Hf2SO (P-6m2)

Hf2SO was derived from Zr2SO (P-6m2; itself made from TiS by substitution) by replacing Zr by Hf.

How was it computed?
The geometry is from PBEsol (Quantum ESPRESSO, 45 Ry cutoff) under symmetry constraints. Values from the machine-learned potential MACE-MPA-0+D3(BJ) and optB88-vdW (VASP) follow a separate relaxation.

Computing times, on virtual CPUs of a shared server
Method | k-points | One run
PBEsol (Quantum ESPRESSO) | 10×10×4 | 36 s on 2 CPUs
optB88-vdW (VASP) | 10×10×4 | not given
r2SCAN (VASP) | 10×10×4 | not given
HSE06 (VASP) | 6×6×3 | not given
MACE-MPA-0+D3(BJ) | n/a | under 1 s on 1 CPU
One run is the wall time to compute the 4-atom cell from scratch, at fixed geometry with those k-points, plus any analysis of its bands, orbitals and charges, which differs between methods.

The formation energy's elemental references include the S8 molecule.

Where are the atoms?
The crystal is hexagonal, P-6m2 (No. 187), with a = 3.157 Å, c = 6.533 Å. Its sites are O 1b (0, 0, 1/2); S 1a (0, 0, 0); Hf 2i (2/3, 1/3, 0.267). Hf has 3 O at 2.38 and 3 S at 2.52 Å.

What does the calculation predict?
Property | Method and value
Formation energy (eV/atom) | PBEsol gives −1.913, MACE-MPA-0+D3(BJ) gives −1.880, optB88-vdW gives −2.000
Volume per atom (Å³) | PBEsol gives 14.10, MACE-MPA-0+D3(BJ) gives 13.92, optB88-vdW gives 14.57
Bulk modulus (GPa) | MACE-MPA-0+D3(BJ) gives 156

It has no band gap in PBEsol.

What is known of its stability?
At 0 K, MACE-MPA-0+D3(BJ) finds no imaginary vibration in a supercell of 16 atoms.